Relaxed structures: GaAlNAs

In GaAlNAs, one Ga atom in 9 (next to 3 N) was replaced by B, Sn or Pb. All runs used one cell of 36 atoms, in which the atoms and the lattice relaxed.

GaAlNAs (Cm), relaxed in OFR2 (VASP):
{"group": "Cm", "cell": {"a": 13.375, "b": 3.565, "c": 8.457, "beta": 105.8}, "sites": [["Al", "2a", 0.0303, 0.5, 0.0955], ["Al", "2a", 0.2163, 0, 0.4469], ["Al", "2a", 0.2956, 0, 0.0317], ["As", "2a", 0.0893, 0, 0.5904], ["As", "2a", 0.1501, 0, 0.1568], ["As", "2a", 0.3295, 0.5, 0.5162], ["Ga", "2a", 0.1119, 0.5, 0.7834], ["Ga", "2a", 0.3969, 0.5, 0.8072], ["Ga", "2a", 0.4384, 0.5, 0.337], ["N", "2a", 0.2789, 0.5, 0.922], ["N", "2a", 0.4245, 0, 0.2058], ["N", "2a", 0.4783, 0, 0.8671]]}

GaAlNAs (Cm), relaxed in HSE06 (our DFT code):
{"group": "Cm", "cell": {"a": 13.373, "b": 3.57, "c": 8.459, "beta": 105.68}, "sites": [["Al", "2a", 0.0297, 0.5, 0.0949], ["Al", "2a", 0.2164, 0, 0.4461], ["Al", "2a", 0.2962, 0, 0.0318], ["As", "2a", 0.0896, 0, 0.5907], ["As", "2a", 0.1496, 0, 0.1563], ["As", "2a", 0.3291, 0.5, 0.516], ["Ga", "2a", 0.1122, 0.5, 0.7843], ["Ga", "2a", 0.3971, 0.5, 0.8079], ["Ga", "2a", 0.4382, 0.5, 0.3361], ["N", "2a", 0.2792, 0.5, 0.9227], ["N", "2a", 0.4245, 0, 0.2052], ["N", "2a", 0.4782, 0, 0.868]]}

B substituting for Ga (next to 3 N) in GaAlNAs (Cm), 1 in 9, relaxed in PBEsol (our DFT code):
36
Lattice="2.1251 0.1003 -8.1135 -6.8245 -5.3191 0.0008 -6.8841 5.3965 -0.145" pbc="T T T"
N -2.244 1.939 -7.853
N -2.479 -1.375 -7.796
N -8.73 0.061 -7.621
N -4.308 -2.885 -7.293
B -3.838 -1.415 -7.335
N -4.726 -0.157 -7.243
N -4.557 3.633 -7.054
Ga -3.757 1.688 -6.78
Ga -6.779 0.058 -6.667
Ga -10.127 -0.336 -6.392
Ga -6.079 3.738 -5.917
Ga -5.184 -3.125 -5.632
As -6.993 1.832 -4.939
As -6.775 -1.555 -4.844
As 0.208 0.348 -4.775
As -3.547 1.613 -4.386
As -3.425 -1.913 -4.211
As -10.107 -0.015 -4.062
Al -8.848 -2.028 -3.834
Al -1.995 -0.039 -3.71
Al -8.881 1.895 -3.384
Ga -5.44 1.855 -2.907
Ga -12.225 0.086 -2.83
Ga -5.303 -1.645 -2.744
N -5.532 0.153 -1.872
N -5.528 3.643 -1.842
N -5.482 -3.557 -1.732
As -8.685 -1.753 -1.485
As -1.766 -0.034 -1.279
Al -7.185 0.051 -0.974
As -8.772 1.869 -0.951
Al -7.168 -3.463 -0.855
Al -7.12 3.603 -0.79
Al -10.95 -1.797 -0.496
Al -4.152 0.163 -0.487
Al -4.523 -3.383 -0.053

Sn substituting for Ga (next to 3 N) in GaAlNAs (Cm), 1 in 9, relaxed in PBEsol (our DFT code):
36
Lattice="2.2504 0 -8.2052 -6.7082 -5.4022 0.0696 -6.7082 5.4022 0.0696" pbc="T T T"
N -1.602 -1.801 -7.559
N -8.374 -0.002 -7.467
N -1.666 1.803 -7.537
N -4.529 -3.705 -7.055
N -4.529 0.103 -7.055
N -4.442 3.601 -7.078
Ga -3.512 1.845 -6.583
Sn -3.555 -1.801 -6.503
Ga -10.22 -0.044 -6.513
Ga -6.528 -3.637 -6.351
Ga -6.528 0.036 -6.351
Ga -6.409 3.601 -6.379
As -6.537 -1.801 -4.799
As 0.164 -0.024 -4.843
As -6.544 1.825 -4.774
As -3.264 1.817 -4.197
As -9.972 -0.016 -4.127
As -3.226 -1.801 -3.981
Al -1.858 0.055 -3.658
Al -8.573 -1.801 -3.583
Al -8.566 1.746 -3.588
Ga -5.126 1.806 -2.675
Ga -5.205 -1.801 -2.626
Ga -11.834 -0.005 -2.606
N -5.24 -3.618 -1.609
N -5.24 0.016 -1.609
N -5.219 3.601 -1.628
As -1.66 -0.013 -1.288
As -8.341 -1.801 -1.198
As -8.368 1.813 -1.218
Al -6.908 -3.632 -0.718
Al -6.908 0.031 -0.718
Al -6.884 3.601 -0.732
Al -10.593 -1.801 -0.16
Al -3.88 0.021 -0.243
Al -10.588 1.78 -0.174

Sn substituting for Ga (next to 3 N) in GaAlNAs (Cm), 1 in 9, relaxed in r2SCAN (our DFT code):
36
Lattice="2.2477 0 -8.2129 -6.7241 -5.4091 0.0631 -6.7241 5.4091 0.0631" pbc="T T T"
N -1.603 -1.803 -7.575
N -1.672 1.805 -7.552
N -8.396 -0.002 -7.489
N -4.553 -3.709 -7.071
N -4.553 0.103 -7.071
N -4.46 3.606 -7.089
Ga -3.517 1.847 -6.597
Sn -3.558 -1.803 -6.543
Ga -10.241 -0.044 -6.534
Ga -6.415 3.606 -6.36
Ga -6.545 -3.64 -6.34
Ga -6.545 0.034 -6.34
As -6.59 -1.803 -4.793
As 0.13 -0.022 -4.833
As -6.594 1.825 -4.77
As -3.269 1.814 -4.21
As -9.993 -0.011 -4.147
As -3.255 -1.803 -4.023
Al -1.891 0.04 -3.653
Al -8.623 -1.803 -3.586
Al -8.616 1.763 -3.59
Ga -5.14 1.808 -2.7
Ga -5.214 -1.803 -2.647
Ga -11.864 -0.005 -2.637
N -5.252 -3.621 -1.607
N -5.252 0.015 -1.607
N -5.233 3.606 -1.627
As -1.649 -0.012 -1.299
As -8.349 -1.803 -1.214
As -8.373 1.815 -1.236
Al -6.923 -3.638 -0.723
Al -6.923 0.032 -0.723
Al -6.898 3.606 -0.732
Al -3.874 0.022 -0.26
Al -10.608 -1.803 -0.182
Al -10.598 1.781 -0.197

Sn substituting for Ga (next to 3 N) in GaAlNAs (Cm), 1 in 9, relaxed in HSE06 (our DFT code):
36
Lattice="2.2458 0 -8.2185 -6.7181 -5.4009 0.0631 -6.7181 5.4009 0.0631" pbc="T T T"
N -1.623 -1.8 -7.572
N -1.672 1.802 -7.553
N -8.391 -0.002 -7.489
N -4.539 -3.684 -7.077
N -4.539 0.083 -7.077
N -4.454 3.601 -7.096
Ga -3.516 1.841 -6.604
Sn -3.557 -1.8 -6.54
Ga -10.234 -0.04 -6.541
Ga -6.546 -3.63 -6.36
Ga -6.546 0.03 -6.36
Ga -6.414 3.601 -6.379
As -6.573 -1.8 -4.797
As 0.141 -0.02 -4.843
As -6.577 1.82 -4.78
As -3.269 1.81 -4.211
As -9.987 -0.01 -4.148
As -3.245 -1.8 -4.025
Al -1.878 0.044 -3.656
Al -8.609 -1.8 -3.595
Al -8.596 1.756 -3.593
Ga -5.138 1.805 -2.692
Ga -5.208 -1.8 -2.641
Ga -11.857 -0.005 -2.629
N -5.248 -3.615 -1.611
N -5.248 0.014 -1.611
N -5.228 3.601 -1.63
As -1.65 -0.011 -1.295
As -8.347 -1.8 -1.219
As -8.368 1.812 -1.232
Al -6.913 -3.628 -0.722
Al -6.913 0.027 -0.722
Al -6.889 3.601 -0.731
Al -3.882 0.021 -0.253
Al -10.607 -1.8 -0.178
Al -10.6 1.779 -0.19

Pb substituting for Ga (next to 3 N) in GaAlNAs (Cm), 1 in 9, relaxed in PBEsol (our DFT code):
36
Lattice="2.2714 0 -8.3038 -6.7788 -5.3211 0.0681 -6.7788 5.3211 0.0681" pbc="T T T"
N -1.25 -1.774 -7.697
N -1.67 1.746 -7.585
N -8.449 0.027 -7.517
N -4.808 -3.942 -7.17
N -4.808 0.395 -7.17
N -4.465 3.547 -7.206
Pb -3.662 -1.774 -6.785
Ga -10.379 -0.064 -6.579
Ga -3.6 1.837 -6.648
Ga -6.389 3.547 -6.525
Ga -6.623 -3.675 -6.402
Ga -6.623 0.127 -6.402
As -6.642 -1.774 -4.836
As 0.168 -0.099 -4.796
As -6.61 1.873 -4.728
As -10.068 -0.022 -4.18
As -3.289 1.795 -4.248
As -3.467 -1.774 -4.14
Al -1.942 -0.06 -3.789
Al -8.72 1.834 -3.721
Al -8.646 -1.774 -3.57
Ga -5.128 1.763 -2.676
Ga -5.263 -1.774 -2.592
Ga -11.906 0.01 -2.608
N -5.229 3.547 -1.603
N -5.27 -3.554 -1.542
N -5.27 0.007 -1.542
As -1.679 -0.019 -1.462
As -8.458 1.792 -1.394
As -8.42 -1.774 -1.18
Al -6.936 3.547 -0.764
Al -6.975 -3.641 -0.689
Al -6.975 0.094 -0.689
Al -3.817 -0.014 -0.234
Al -10.595 1.787 -0.166
Al -10.686 -1.774 -0.11

Pb substituting for Ga (next to 3 N) in GaAlNAs (Cm), 1 in 9, relaxed in r2SCAN (our DFT code):
36
Lattice="2.2652 0 -8.2323 -6.7267 -5.4397 0.0767 -6.7267 5.4397 0.0767" pbc="T T T"
N -1.366 -1.813 -7.645
N -1.652 1.805 -7.556
N -8.379 0.008 -7.479
N -4.659 -3.942 -7.093
N -4.659 0.315 -7.093
N -4.453 3.626 -7.116
Ga -3.545 1.89 -6.611
Pb -3.58 -1.813 -6.543
Ga -10.271 -0.076 -6.534
Ga -6.403 3.626 -6.397
Ga -6.537 -3.712 -6.324
Ga -6.537 0.085 -6.324
As -6.579 -1.813 -4.809
As 0.125 -0.055 -4.822
As -6.602 1.868 -4.746
As -3.254 1.851 -4.212
As -9.981 -0.037 -4.136
As -3.266 -1.813 -3.914
Al -1.91 0.041 -3.692
Al -8.636 1.772 -3.615
Al -8.591 -1.813 -3.541
Ga -5.123 1.817 -2.697
Ga -5.225 -1.813 -2.605
Ga -11.85 -0.004 -2.62
N -5.249 -3.635 -1.567
N -5.249 0.008 -1.567
N -5.219 3.626 -1.613
As -1.636 -0.013 -1.36
As -8.363 1.826 -1.284
As -8.319 -1.813 -1.155
Al -6.93 -3.696 -0.693
Al -6.93 0.07 -0.693
Al -6.907 3.626 -0.743
Al -3.823 0.01 -0.259
Al -10.549 1.804 -0.182
Al -10.598 -1.813 -0.144

Pb substituting for Ga (next to 3 N) in GaAlNAs (Cm), 1 in 9, relaxed in OFR2 (VASP):
36
Lattice="2.2707 0 -8.2305 -6.7211 -5.4221 0.0827 -6.7211 5.4221 0.0827" pbc="T T T"
N -1.354 -1.807 -7.631
N -8.364 0.009 -7.459
N -1.642 1.799 -7.542
N -4.652 -3.921 -7.078
N -4.652 0.307 -7.078
N -4.442 3.615 -7.11
Ga -3.534 1.881 -6.605
Pb -3.569 -1.807 -6.54
Ga -10.255 -0.074 -6.522
Ga -6.379 3.615 -6.389
Ga -6.53 -3.699 -6.315
Ga -6.53 0.085 -6.315
As -6.559 -1.807 -4.798
As 0.143 -0.056 -4.816
As -6.578 1.863 -4.733
As -3.258 1.849 -4.21
As -9.979 -0.042 -4.127
As -3.269 -1.807 -3.913
Al -1.902 0.042 -3.702
Al -8.623 1.765 -3.619
Al -8.572 -1.807 -3.535
Ga -5.116 1.807 -2.684
Ga -5.221 -1.807 -2.599
Ga -11.837 0 -2.601
N -5.242 -3.625 -1.566
N -5.242 0.011 -1.566
N -5.212 3.615 -1.613
As -1.644 -0.01 -1.365
As -8.365 1.817 -1.282
As -8.322 -1.807 -1.148
Al -6.927 -3.682 -0.687
Al -6.927 0.067 -0.687
Al -6.907 3.615 -0.745
Al -3.816 0.007 -0.249
Al -10.537 1.8 -0.166
Al -10.589 -1.807 -0.131

Pb substituting for Ga (next to 3 N) in GaAlNAs (Cm), 1 in 9, relaxed in HSE06 (our DFT code):
36
Lattice="2.2668 0 -8.3081 -6.7864 -5.3311 0.0623 -6.7864 5.3311 0.0623" pbc="T T T"
N -1.255 -1.777 -7.712
N -1.674 1.749 -7.597
N -8.46 0.028 -7.535
N -4.819 -3.954 -7.181
N -4.819 0.4 -7.181
N -4.485 3.554 -7.214
Pb -3.675 -1.777 -6.788
Ga -3.617 1.843 -6.661
Ga -10.403 -0.066 -6.599
Ga -6.414 3.554 -6.533
Ga -6.635 -3.681 -6.416
Ga -6.635 0.127 -6.416
As -6.665 -1.777 -4.835
As 0.143 -0.093 -4.796
As -6.644 1.871 -4.734
As -3.295 1.799 -4.257
As -10.081 -0.022 -4.194
As -3.445 -1.777 -4.145
Al -1.954 -0.047 -3.773
Al -8.74 1.824 -3.711
Al -8.672 -1.777 -3.581
Ga -5.141 1.768 -2.69
Ga -5.256 -1.777 -2.611
Ga -11.927 0.009 -2.628
N -5.24 3.554 -1.606
N -5.277 -3.558 -1.548
N -5.277 0.004 -1.548
As -1.666 -0.014 -1.457
As -8.453 1.791 -1.395
As -8.422 -1.777 -1.197
Al -6.94 3.554 -0.762
Al -6.975 -3.643 -0.685
Al -6.975 0.089 -0.685
Al -3.817 -0.016 -0.247
Al -10.604 1.793 -0.185
Al -10.695 -1.777 -0.129
